Relaxed structures: OsAl

In OsAl, a fraction x of the Os atoms was replaced by Ru. Every composition used one cell of 8 atoms with 4 of these sites, and the atoms and the lattice relaxed.

OsAl (Pm-3m), relaxed in PBEsol (VASP):
{"group": "Pm-3m", "cell": {"a": 2.995}, "sites": [["Al", "1a", 0, 0, 0], ["Os", "1b", 0.5, 0.5, 0.5]]}

OsAl (Pm-3m), relaxed in LAK (VASP):
{"group": "Pm-3m", "cell": {"a": 3.009}, "sites": [["Al", "1a", 0, 0, 0], ["Os", "1b", 0.5, 0.5, 0.5]]}

RuOs3Al4 (Im-3m), relaxed in LAK (VASP):
{"group": "Im-3m", "cell": {"a": 6.018}, "sites": [["Al", "8c", 0.25, 0.25, 0.25], ["Os", "6b", 0, 0, 0.5], ["Ru", "2a", 0, 0, 0]]}

RuOsAl2 (P4/mmm), relaxed in PBEsol (VASP):
{"group": "P4/mmm", "cell": {"a": 4.226, "c": 2.983}, "sites": [["Al", "2f", 0, 0.5, 0], ["Os", "1b", 0, 0, 0.5], ["Ru", "1d", 0.5, 0.5, 0.5]]}

RuOsAl2 (P4/mmm), relaxed in LDA (GPAW):
{"group": "P4/mmm", "cell": {"a": 4.196, "c": 2.962}, "sites": [["Al", "2f", 0, 0.5, 0], ["Os", "1b", 0, 0, 0.5], ["Ru", "1d", 0.5, 0.5, 0.5]]}

RuOsAl2 (P4/mmm), relaxed in LAK (VASP):
{"group": "P4/mmm", "cell": {"a": 4.26, "c": 3.004}, "sites": [["Al", "2f", 0, 0.5, 0], ["Os", "1b", 0, 0, 0.5], ["Ru", "1d", 0.5, 0.5, 0.5]]}

Ru3OsAl4 (Im-3m), relaxed in LAK (VASP):
{"group": "Im-3m", "cell": {"a": 6.02}, "sites": [["Al", "8c", 0.25, 0.25, 0.25], ["Os", "2a", 0, 0, 0], ["Ru", "6b", 0, 0, 0.5]]}
